Relaxed structures: GeSi4C5

Hydrostatic pressure was applied to GeSi4C5. The atoms and the lattice relaxed at each pressure.

GeSi4C5 (R3m), unstable to distortion according to a learned potential, relaxed in PBEsol (VASP):
{"group": "R3m", "cell": {"a": 2.957, "c": 43.549}, "sites": [["C", "3a", 0, 0, 0.0193], ["C", "3a", 0, 0, 0.0554], ["C", "3a", 0, 0, 0.448], ["C", "3a", 0, 0, 0.7935], ["C", "3a", 0, 0, 0.8279], ["Ge", "3a", 0, 0, 0.1803], ["Si", "3a", 0, 0, 0.2368], ["Si", "3a", 0, 0, 0.4048], ["Si", "3a", 0, 0, 0.6146], ["Si", "3a", 0, 0, 0.6694]]}

GeSi4C5 (R3m), at 2.5 GPa, relaxed in PBEsol (VASP):
{"group": "R3m", "cell": {"a": 2.989, "c": 41.926}, "sites": [["C", "3a", 0, 0, 0.1693], ["C", "3a", 0, 0, 0.2053], ["C", "3a", 0, 0, 0.5512], ["C", "3a", 0, 0, 0.9453], ["C", "3a", 0, 0, 0.9833], ["Ge", "3a", 0, 0, 0.8175], ["Si", "3a", 0, 0, 0.3328], ["Si", "3a", 0, 0, 0.3883], ["Si", "3a", 0, 0, 0.596], ["Si", "3a", 0, 0, 0.7609]]}

GeSi4C5 (R3m), at 5 GPa, relaxed in PBEsol (VASP):
{"group": "R3m", "cell": {"a": 2.927, "c": 43.193}, "sites": [["C", "3a", 0, 0, 0.0191], ["C", "3a", 0, 0, 0.0552], ["C", "3a", 0, 0, 0.4481], ["C", "3a", 0, 0, 0.7935], ["C", "3a", 0, 0, 0.8281], ["Ge", "3a", 0, 0, 0.1808], ["Si", "3a", 0, 0, 0.2369], ["Si", "3a", 0, 0, 0.4048], ["Si", "3a", 0, 0, 0.6145], ["Si", "3a", 0, 0, 0.669]]}

GeSi4C5 (R3m), at 10 GPa, relaxed in PBEsol (VASP):
{"group": "R3m", "cell": {"a": 2.948, "c": 41.556}, "sites": [["C", "3a", 0, 0, 0.0167], ["C", "3a", 0, 0, 0.0546], ["C", "3a", 0, 0, 0.4489], ["C", "3a", 0, 0, 0.7945], ["C", "3a", 0, 0, 0.8307], ["Ge", "3a", 0, 0, 0.1828], ["Si", "3a", 0, 0, 0.239], ["Si", "3a", 0, 0, 0.4041], ["Si", "3a", 0, 0, 0.6118], ["Si", "3a", 0, 0, 0.667]]}
